Fe3SnSi (R3m)

The starting structure is that of Fe3Sn2 (R-3m), with half of the Sn replaced by Si in one ordered arrangement.

Method
VASP relaxed the cell in PBE, with PBE PAW potentials (Si, Fe, Sn_d), a 450 eV cutoff, Gaussian smearing of 0.1 eV. A copy was also relaxed with the machine-learned potential PET-OMat-S.

Computing times, on virtual CPUs of a shared server
Method | k-points | One run
PBE (VASP) | 7×7×7 | 2.6 min on 8 CPUs
PET-OMat-S | n/a | under 1 s on 1 CPU
One run is the wall time to compute the 10-atom cell from scratch, at fixed geometry with those k-points, plus any analysis of its bands, orbitals and charges, which differs between methods.

The density of states is a broadened average over interpolated bands, and can be 20% or more from the value at the Fermi level itself. The spins were started parallel, and another order may lie lower.

Structure
data_Fe3SnSi
_symmetry_space_group_name_H-M 'R3m'
_symmetry_Int_Tables_number 160
_cell_length_a 5.126
_cell_length_b 5.126
_cell_length_c 18.981
_cell_angle_alpha 90
_cell_angle_beta 90
_cell_angle_gamma 120
loop_
_atom_site_label
_atom_site_fract_x
_atom_site_fract_y
_atom_site_fract_z
Si1 0 0 0.8827
Si2 0 0 0.6695
Fe1 0.1759 0.3518 0.2248
Fe2 0.5022 0.0044 0.112
Sn1 0 0 0.1043
Sn2 0 0 0.3332

Stability
At 0 K, PET-OMat-S finds no imaginary vibration in a supercell of 80 atoms.

Properties
Formation energy (eV/atom): PBE gives −0.075, PET-OMat-S gives −0.054
Spin moment per atom (μB): PBE gives 1.09
Volume per atom (Å³): PBE gives 14.40, PET-OMat-S gives 14.36
Bulk modulus (GPa): PET-OMat-S gives 115
Density of states at E_F (states/eV per atom): PBE gives 0.67

It has no band gap in PBE, and the states at the Fermi level are mainly Fe d.